Relaxed structures: YSc2N3

The amount of C in YSc2N3 was varied, by putting it in place of one N atom (site 2 of 2) in cells of 30 and 12 atoms. In each cell the atoms and the lattice relaxed.

C substituting for N (site 2 of 2) in YSc2N3 (Immm), 6.67% C, spin-polarized, relaxed in PBEsol (Quantum ESPRESSO):
{"group": "C2/m", "cell": {"a": 10.81, "b": 9.805, "c": 7.993, "beta": 119.37}, "sites": [["C", "2a", 0, 0, 0], ["N", "4g", 0, 0.3257, 0], ["N", "4i", 0.1001, 0.5, 0.4007], ["N", "4i", 0.2023, 0, 0.7982], ["N", "8j", 0.1002, 0.1763, 0.4012], ["N", "8j", 0.1993, 0.3239, 0.7988], ["Sc", "4h", 0, 0.3306, 0.5], ["Sc", "8j", 0.1003, 0.17, 0.8984], ["Sc", "8j", 0.1998, 0.3315, 0.2991], ["Y", "2c", 0, 0, 0.5], ["Y", "4i", 0.1008, 0.5, 0.9006], ["Y", "4i", 0.2022, 0, 0.304]]}

C substituting for N (site 2 of 2) in YSc2N3 (Immm), 16.7% C, spin-polarized, relaxed in PBEsol (Quantum ESPRESSO):
{"group": "C2/m", "cell": {"a": 5.661, "b": 9.868, "c": 5.659, "beta": 109.41}, "sites": [["C", "2c", 0, 0, 0.5], ["N", "2b", 0, 0.5, 0], ["N", "4g", 0, 0.1762, 0], ["N", "4h", 0, 0.325, 0.5], ["Sc", "8j", 0.249, 0.3291, 0.2502], ["Y", "4i", 0.2464, 0.5, 0.7537]]}
